Pb5Se5Te (C2/m)

This crystal was built from Sn5Se5S (C2/m) by replacing Sn by Pb, then replacing S by Te.

How was it computed?
The geometry is from r2SCAN (VASP, 520 eV cutoff) under symmetry constraints. Single-point runs followed with the hybrid HSE06 (VASP). Values from PBEsol (GPAW) and the machine-learned potential MACE-MPA-0 follow a separate relaxation.

Computing times, on virtual CPUs of a shared Intel Xeon server
Method | k-points | One run
r2SCAN (VASP) | 6×6×4 | not given
r2SCAN (GPAW) | 6×6×4 | 6.6 min on 8 CPUs
PBEsol (GPAW) | 6×6×4 | 4.3 min on 8 CPUs
MS-PBEl (VASP) | 6×6×4 | not given
HSE06 (VASP) | 6×6×4 | not given
MACE-MPA-0 | n/a | under 1 s on 1 CPU
One run is the wall time to compute the 11-atom cell from scratch, at fixed geometry with those k-points, plus any analysis of its bands, orbitals and charges, which differs between methods. HSE06 (VASP) takes its exact exchange from every second k-point along each axis.

HSE06 tends to make a metal's bands too wide and its moments too large, so a GGA is often nearer to measurement. The density of states is a broadened average over interpolated bands, and can be 20% or more from the value at the Fermi level itself.

What does the calculation predict?
Property | Method and value
Formation energy (eV/atom) | r2SCAN gives −0.453, PBEsol gives −0.325, MACE-MPA-0 gives −0.373
Volume per atom (Å³) | r2SCAN gives 31.33, PBEsol gives 29.98, MACE-MPA-0 gives 31.94
Density of states within 0.4 eV of E_F (states/eV per atom) | r2SCAN gives 0.57, HSE06 gives 0.44, PBEsol gives 0.57

It has no band gap in r2SCAN, and the states at the Fermi level are mainly Se p and Pb s. It has none in HSE06 either. The tight-binding model GFN1-xTB disagrees on the volume per atom, giving 27.60 Å³.

What is known of its stability?
At 0 K, MACE-MPA-0 finds it unstable, with imaginary vibration at the zone centre (down to 27i cm⁻¹).

Where are the atoms?
data_Pb5Se5Te
_symmetry_space_group_name_H-M 'C2/m'
_symmetry_Int_Tables_number 12
_cell_length_a 13.461
_cell_length_b 6.135
_cell_length_c 8.807
_cell_angle_alpha 90
_cell_angle_beta 108.65
_cell_angle_gamma 90
loop_
_atom_site_label
_atom_site_fract_x
_atom_site_fract_y
_atom_site_fract_z
Te1 0 0.5 0
Se1 0 0.5 0.5
Se2 0.1636 0 0.3267
Se3 0.8244 0 0.1461
Pb1 0 0 0
Pb2 0.3283 0 0.1822
Pb3 0.331 0 0.6473